Relaxed structures: CoSn2

In CoSn2, a fraction x of the Sn atoms was replaced by Ge. Every composition used one cell of 12 atoms with 8 of these sites, and the atoms and the lattice relaxed.

CoSn2 (Fm-3m), relaxed in LDA (VASP):
{"group": "Fm-3m", "cell": {"a": 6.072}, "sites": [["Co", "4a", 0, 0, 0], ["Sn", "8c", 0.25, 0.25, 0.25]]}

CoSn2 (Fm-3m), relaxed in r2SCAN-L (VASP):
{"group": "Fm-3m", "cell": {"a": 6.174}, "sites": [["Co", "4a", 0, 0, 0], ["Sn", "8c", 0.25, 0.25, 0.25]]}

CoSn2 (Fm-3m), relaxed in LAK (VASP):
{"group": "Fm-3m", "cell": {"a": 6.232}, "sites": [["Co", "4a", 0, 0, 0], ["Sn", "8c", 0.25, 0.25, 0.25]]}

Co2Sn3Ge (Pn-3m), relaxed in PBEsol (our DFT code):
{"group": "Pn-3m", "origin": 2, "cell": {"a": 6.003}, "sites": [["Co", "4b", 0, 0, 0], ["Ge", "2a", 0.25, 0.25, 0.25], ["Sn", "6d", 0.25, 0.25, 0.75]]}

Co2Sn3Ge (Pn-3m), relaxed in LDA (VASP):
{"group": "Pn-3m", "origin": 2, "cell": {"a": 5.961}, "sites": [["Co", "4b", 0, 0, 0], ["Ge", "2a", 0.25, 0.25, 0.25], ["Sn", "6d", 0.25, 0.25, 0.75]]}

Co2Sn3Ge (Pn-3m), relaxed in HSE06 (our DFT code):
{"group": "Pn-3m", "origin": 2, "cell": {"a": 5.984}, "sites": [["Co", "4b", 0, 0, 0], ["Ge", "2a", 0.25, 0.25, 0.25], ["Sn", "6d", 0.25, 0.25, 0.75]]}

CoSnGe (F-43m), relaxed in LDA (VASP):
{"group": "F-43m", "cell": {"a": 5.833}, "sites": [["Co", "4a", 0, 0, 0], ["Ge", "4c", 0.25, 0.25, 0.25], ["Sn", "4d", 0.25, 0.25, 0.75]]}

CoSnGe (F-43m), relaxed in r2SCAN-L (VASP):
{"group": "F-43m", "cell": {"a": 5.924}, "sites": [["Co", "4a", 0, 0, 0], ["Ge", "4c", 0.25, 0.25, 0.25], ["Sn", "4d", 0.25, 0.25, 0.75]]}

CoSnGe (F-43m), relaxed in LAK (VASP):
{"group": "F-43m", "cell": {"a": 5.977}, "sites": [["Co", "4a", 0, 0, 0], ["Ge", "4c", 0.25, 0.25, 0.25], ["Sn", "4d", 0.25, 0.25, 0.75]]}

Co4SnGe7 (P-43m), relaxed in PBEsol (our DFT code):
{"group": "P-43m", "cell": {"a": 5.665}, "sites": [["Co", "4e", 0.2585, 0.2585, 0.2585], ["Ge", "1b", 0.5, 0.5, 0.5], ["Ge", "3c", 0, 0.5, 0.5], ["Ge", "3d", 0, 0, 0.5], ["Sn", "1a", 0, 0, 0]]}

Co4SnGe7 (P-43m), relaxed in LDA (VASP):
{"group": "P-43m", "cell": {"a": 5.634}, "sites": [["Co", "4e", 0.2583, 0.2583, 0.2583], ["Ge", "1b", 0.5, 0.5, 0.5], ["Ge", "3c", 0, 0.5, 0.5], ["Ge", "3d", 0, 0, 0.5], ["Sn", "1a", 0, 0, 0]]}

Co4SnGe7 (P-43m), relaxed in HSE06 (our DFT code):
{"group": "P-43m", "cell": {"a": 5.646}, "sites": [["Co", "4e", 0.2582, 0.2582, 0.2582], ["Ge", "1b", 0.5, 0.5, 0.5], ["Ge", "3c", 0, 0.5, 0.5], ["Ge", "3d", 0, 0, 0.5], ["Sn", "1a", 0, 0, 0]]}

CoGe2 (Fm-3m), relaxed in LDA (VASP):
{"group": "Fm-3m", "cell": {"a": 5.562}, "sites": [["Co", "4a", 0, 0, 0], ["Ge", "8c", 0.25, 0.25, 0.25]]}

CoGe2 (Fm-3m), relaxed in r2SCAN-L (VASP):
{"group": "Fm-3m", "cell": {"a": 5.637}, "sites": [["Co", "4a", 0, 0, 0], ["Ge", "8c", 0.25, 0.25, 0.25]]}

CoGe2 (Fm-3m), relaxed in LAK (VASP):
{"group": "Fm-3m", "cell": {"a": 5.675}, "sites": [["Co", "4a", 0, 0, 0], ["Ge", "8c", 0.25, 0.25, 0.25]]}

CoGe2 (Fm-3m), relaxed in HSE06 (our DFT code):
{"group": "Fm-3m", "cell": {"a": 5.573}, "sites": [["Co", "4a", 0, 0, 0], ["Ge", "8c", 0.25, 0.25, 0.25]]}
